Crystal record: AuCu2I3 (P3m1)

AuCu2I3 was built from AuCu2Cl3 (P3m1; itself made from CuCl by substitution) by replacing Cl by I.

Structure relaxed by PBEsol in the program VASP. Also run on that structure: the hybrid HSE03 (VASP). Relaxed separately: the machine-learned potential PET-OMAD-S.

Computing times, on virtual CPUs of a shared server
Method | k-points | One run
PBEsol (VASP) | 7×7×1 | 3.8 min on 1 CPU
HSE03 (VASP) | 4×4×1 | 7.3 min on 6 CPUs
PET-OMAD-S | n/a | under 1 s on 1 CPU
One run is the wall time to compute the 12-atom cell from scratch, at fixed geometry with those k-points, plus any analysis of its bands, orbitals and charges, which differs between methods.

Spin-orbit coupling is left out of the properties listed below, though the crystal holds I. The formation energy's elemental references include the I2 molecule.

data_AuCu2I3
_symmetry_space_group_name_H-M 'P3m1'
_symmetry_Int_Tables_number 156
_cell_length_a 4.265
_cell_length_b 4.265
_cell_length_c 21.418
_cell_angle_alpha 90
_cell_angle_beta 90
_cell_angle_gamma 120
loop_
_atom_site_label
_atom_site_fract_x
_atom_site_fract_y
_atom_site_fract_z
I1 0.6667 0.3333 0.1729
I2 0.3333 0.6667 0.9897
I3 0.6667 0.3333 0.5138
I4 0.3333 0.6667 0.3306
I5 0.6667 0.3333 0.8311
I6 0.3333 0.6667 0.672
Cu1 0.6667 0.3333 0.2927
Cu2 0.6667 0.3333 0.6335
Cu3 0.6667 0.3333 0.9515
Cu4 0.3333 0.6667 0.7922
Au1 0.3333 0.6667 0.1146
Au2 0.3333 0.6667 0.4554

Method | Band gap (eV) | Formation energy (eV/atom) | Volume per atom (Å³) | Bulk modulus (GPa)
PBEsol | 0.51 | −0.188 | 28.12 | n/a
HSE03 | 1.57 | n/a | n/a | n/a
PET-OMAD-S | n/a | −0.146 | 28.28 | 46

In PBEsol the gap is direct; the valence edge is mainly I p, Cu d and Au d; the conduction edge is mainly I s, Au s and Cu s. mBJ in the program VASP has no result, as it failed a test of convergence.

At 0 K, PET-OMAD-S finds no imaginary vibration in a supercell of 48 atoms.